Relaxed structures: Sc6FeSb2

Biaxial strain was applied to Sc6FeSb2 in the (0001) plane. Positive strain is tensile. The atoms and the rest of the lattice relaxed, so that the only stress is the imposed one.

Sc6FeSb2 (P-62m), relaxed in WC (SIESTA):
{"group": "P-62m", "cell": {"a": 7.574, "c": 3.849}, "sites": [["Fe", "1b", 0, 0, 0.5], ["Sb", "2c", "1/3", "2/3", 0], ["Sc", "3f", 0, 0.2314, 0], ["Sc", "3g", 0, 0.6113, 0.5]]}

Sc6FeSb2 (P-62m), -1% biaxial strain in the (0001) plane, relaxed in PBEsol (VASP):
{"group": "P-62m", "cell": {"a": 7.485, "c": 3.876}, "sites": [["Fe", "1b", 0, 0, 0.5], ["Sb", "2c", "1/3", "2/3", 0], ["Sc", "3f", 0, 0.2315, 0], ["Sc", "3g", 0, 0.6098, 0.5]]}

Sc6FeSb2 (P-62m), -2% biaxial strain in the (0001) plane, relaxed in PBEsol (VASP):
{"group": "P-62m", "cell": {"a": 7.41, "c": 3.914}, "sites": [["Fe", "1b", 0, 0, 0.5], ["Sb", "2c", "1/3", "2/3", 0], ["Sc", "3f", 0, 0.2313, 0], ["Sc", "3g", 0, 0.6089, 0.5]]}

Sc6FeSb2 (P-62m), -3% biaxial strain in the (0001) plane, relaxed in PBEsol (VASP):
{"group": "P-62m", "cell": {"a": 7.334, "c": 3.955}, "sites": [["Fe", "1b", 0, 0, 0.5], ["Sb", "2c", "1/3", "2/3", 0], ["Sc", "3f", 0, 0.231, 0], ["Sc", "3g", 0, 0.6079, 0.5]]}

Sc6FeSb2 (P-62m), -3% biaxial strain in the (0001) plane, relaxed in WC (SIESTA):
{"group": "P-62m", "cell": {"a": 7.348, "c": 3.965}, "sites": [["Fe", "1b", 0, 0, 0.5], ["Sb", "2c", "1/3", "2/3", 0], ["Sc", "3f", 0, 0.2308, 0], ["Sc", "3g", 0, 0.6086, 0.5]]}

Sc6FeSb2 (P-62m), -3% biaxial strain in the (0001) plane, other dimensions held, relaxed in PBEsol (VASP):
{"group": "P-62m", "cell": {"a": 7.334, "c": 3.84}, "sites": [["Fe", "1b", 0, 0, 0.5], ["Sb", "2c", "1/3", "2/3", 0], ["Sc", "3f", 0, 0.2323, 0], ["Sc", "3g", 0, 0.6077, 0.5]]}
